Computed properties of Zn4SbAs (P4mm)

Zn4SbAs was built from Cu4SbAs (P4mm; itself made from Cu2Sb by substitution) by replacing Cu by Zn.

Method
The geometry is from PBE (GPAW, 550 eV cutoff) under symmetry constraints. Values from the machine-learned potential PET-MAD-S 1.6 follow a separate relaxation.

Computing times, on virtual CPUs of a shared server
Method | k-points | One run
PBE (GPAW) | 9×9×6 | 4.4 min on 2 CPUs
PET-MAD-S 1.6 | n/a | under 1 s on 1 CPU
One run is the wall time to compute the 6-atom cell from scratch, at fixed geometry with those k-points, plus any analysis of its bands, orbitals and charges, which differs between methods.

A machine-learned potential finds that this structure, once disturbed, distorts and gains at least 92 meV per atom. The density of states is a broadened average over interpolated bands, and can be 20% or more from the value at the Fermi level itself.

Structure
The crystal is tetragonal (P4mm). Its primitive cell in extended XYZ format, in Å:
6
Lattice="4.2077 0 0 0 -4.2077 0 0 0 -6.6906" pbc="T T T"
Zn 0 -2.104 -0.119
Zn 2.104 0 -0.119
Zn 2.104 -2.104 -4.461
Zn 0 0 -2.061
As 2.104 -2.104 -1.755
Sb 0 0 -4.865

Properties
Property | Method and value
Formation energy (eV/atom) | PBE gives 0.127, PET-MAD-S 1.6 gives 0.113
Volume per atom (Å³) | PBE gives 19.74, PET-MAD-S 1.6 gives 18.83
Density of states at E_F (states/eV per atom) | PBE gives 0.35

It has no band gap in PBE.

Stability
At 0 K, PET-MAD-S 1.6 finds it unstable, with imaginary vibration at the zone centre (down to 51i cm⁻¹). In PBE it is unstable against its elements.